Relaxed structures: Nb2Mo3

Films of Nb2Mo3 with (110) faces were cut to different thicknesses. Each has the bulk's composition, and bare surfaces. The in-plane lattice was held at the bulk's, and all atoms relaxed.

The (110) surface of Nb2Mo3 (P4/mmm), 4.5 Å film, relaxed in r2SCAN:
20
Lattice="16.061 0 0 0 4.5311 0 0 0 15.2492" pbc="T T F"
Nb 3.196 2.266 6.543
Nb 12.865 2.266 6.543
Mo 1.551 0 6.624
Mo 4.792 0 6.605
Mo 8.03 0 6.606
Mo 11.269 0 6.605
Mo 14.51 0 6.624
Nb 6.413 2.266 6.567
Nb 9.648 2.266 6.567
Mo 0 2.266 6.653
Mo 0 0 8.597
Mo 1.551 2.266 8.625
Mo 4.792 2.266 8.644
Mo 8.03 2.266 8.643
Mo 11.269 2.266 8.644
Mo 14.51 2.266 8.625
Nb 3.196 0 8.707
Nb 6.413 0 8.682
Nb 9.648 0 8.682
Nb 12.865 0 8.707

The (110) surface of Nb2Mo3 (P4/mmm), 4.5 Å film, relaxed in PBEsol:
20
Lattice="15.9371 0 0 0 4.4984 0 0 0 15.2492" pbc="T T F"
Nb 3.174 2.249 6.549
Nb 12.763 2.249 6.549
Mo 1.545 0 6.63
Mo 4.759 0 6.615
Mo 7.969 0 6.62
Mo 11.178 0 6.615
Mo 14.392 0 6.63
Nb 6.364 2.249 6.569
Nb 9.573 2.249 6.569
Mo 0 2.249 6.655
Mo 0 0 8.594
Mo 1.545 2.249 8.619
Mo 4.759 2.249 8.634
Mo 7.969 2.249 8.629
Mo 11.178 2.249 8.634
Mo 14.392 2.249 8.619
Nb 3.174 0 8.7
Nb 6.364 0 8.68
Nb 9.573 0 8.68
Nb 12.763 0 8.7

The (110) surface of Nb2Mo3 (P4/mmm), 6.7 Å film, relaxed in r2SCAN:
30
Lattice="16.061 0 0 0 4.5311 0 0 0 17.4984" pbc="T T F"
Mo 4.821 0 6.527
Mo 8.03 0 6.51
Mo 11.24 0 6.527
Nb 3.222 2.266 6.512
Nb 6.436 2.266 6.501
Nb 9.625 2.266 6.501
Nb 12.839 2.266 6.512
Mo 1.55 0 6.596
Mo 14.511 0 6.596
Mo 0 2.266 6.656
Mo 0 0 8.749
Nb 3.199 0 8.749
Nb 6.416 0 8.749
Nb 9.645 0 8.749
Nb 12.862 0 8.749
Mo 1.57 2.266 8.749
Mo 4.792 2.266 8.749
Mo 8.03 2.266 8.749
Mo 11.269 2.266 8.749
Mo 14.491 2.266 8.749
Mo 0 2.266 10.842
Mo 1.55 0 10.902
Mo 14.511 0 10.902
Mo 4.821 0 10.971
Mo 8.03 0 10.989
Mo 11.24 0 10.971
Nb 3.222 2.266 10.987
Nb 6.436 2.266 10.997
Nb 9.625 2.266 10.997
Nb 12.839 2.266 10.987

The (110) surface of Nb2Mo3 (P4/mmm), 6.7 Å film, relaxed in PBEsol:
30
Lattice="15.9371 0 0 0 4.4984 0 0 0 17.4984" pbc="T T F"
Mo 7.969 0 6.537
Nb 3.191 2.249 6.524
Nb 6.385 2.249 6.516
Nb 9.553 2.249 6.516
Nb 12.746 2.249 6.524
Mo 1.539 0 6.611
Mo 4.78 0 6.552
Mo 11.157 0 6.552
Mo 14.398 0 6.611
Mo 0 2.249 6.668
Mo 0 0 8.749
Nb 3.176 0 8.749
Nb 6.367 0 8.749
Nb 9.57 0 8.749
Nb 12.761 0 8.749
Mo 1.566 2.249 8.749
Mo 4.758 2.249 8.749
Mo 7.969 2.249 8.749
Mo 11.179 2.249 8.749
Mo 14.372 2.249 8.749
Mo 0 2.249 10.83
Mo 1.539 0 10.887
Mo 4.78 0 10.946
Mo 11.157 0 10.946
Mo 14.398 0 10.887
Mo 7.969 0 10.961
Nb 3.191 2.249 10.975
Nb 6.385 2.249 10.982
Nb 9.553 2.249 10.982
Nb 12.746 2.249 10.975

The (110) surface of Nb2Mo3 (P4/mmm), 9.0 Å film, relaxed in r2SCAN:
40
Lattice="16.061 0 0 0 4.5311 0 0 0 19.7476" pbc="T T F"
Mo 4.795 0 6.518
Mo 8.03 0 6.507
Mo 11.266 0 6.518
Nb 3.195 2.266 6.52
Nb 6.419 2.266 6.513
Nb 9.642 2.266 6.513
Nb 12.866 2.266 6.52
Mo 1.545 0 6.597
Mo 14.516 0 6.597
Mo 0 2.266 6.662
Nb 3.2 0 8.731
Nb 6.419 0 8.724
Nb 9.642 0 8.724
Nb 12.861 0 8.731
Mo 1.562 2.266 8.746
Mo 4.796 2.266 8.72
Mo 8.03 2.266 8.721
Mo 11.265 2.266 8.72
Mo 14.499 2.266 8.746
Mo 0 0 8.753
Mo 1.562 0 11.002
Mo 4.796 0 11.027
Mo 8.03 0 11.026
Mo 11.265 0 11.027
Mo 14.499 0 11.002
Mo 0 2.266 10.994
Nb 3.2 2.266 11.016
Nb 6.419 2.266 11.024
Nb 9.642 2.266 11.024
Nb 12.861 2.266 11.016
Mo 0 0 13.085
Nb 3.195 0 13.227
Nb 6.419 0 13.234
Nb 9.642 0 13.234
Nb 12.866 0 13.227
Mo 1.545 2.266 13.151
Mo 4.795 2.266 13.229
Mo 8.03 2.266 13.24
Mo 11.266 2.266 13.229
Mo 14.516 2.266 13.151

The (110) surface of Nb2Mo3 (P4/mmm), 9.0 Å film, relaxed in PBEsol:
40
Lattice="15.9371 0 0 0 4.4984 0 0 0 19.7476" pbc="T T F"
Mo 7.969 0 6.541
Nb 3.167 2.249 6.542
Nb 6.37 2.249 6.534
Nb 9.567 2.249 6.534
Nb 12.77 2.249 6.542
Mo 1.538 0 6.618
Mo 4.759 0 6.55
Mo 11.178 0 6.55
Mo 14.399 0 6.618
Mo 0 2.249 6.686
Nb 3.176 0 8.74
Nb 6.37 0 8.733
Nb 9.567 0 8.733
Nb 12.761 0 8.74
Mo 4.761 2.249 8.73
Mo 7.969 2.249 8.73
Mo 11.176 2.249 8.73
Mo 0 0 8.763
Mo 1.556 2.249 8.756
Mo 14.381 2.249 8.756
Mo 1.556 0 10.992
Mo 4.761 0 11.017
Mo 7.969 0 11.017
Mo 11.176 0 11.017
Mo 14.381 0 10.992
Mo 0 2.249 10.985
Nb 3.176 2.249 11.007
Nb 6.37 2.249 11.014
Nb 9.567 2.249 11.014
Nb 12.761 2.249 11.007
Mo 0 0 13.062
Mo 1.538 2.249 13.129
Mo 14.399 2.249 13.129
Nb 3.167 0 13.205
Nb 6.37 0 13.213
Nb 9.567 0 13.213
Nb 12.77 0 13.205
Mo 4.759 2.249 13.198
Mo 7.969 2.249 13.207
Mo 11.178 2.249 13.198
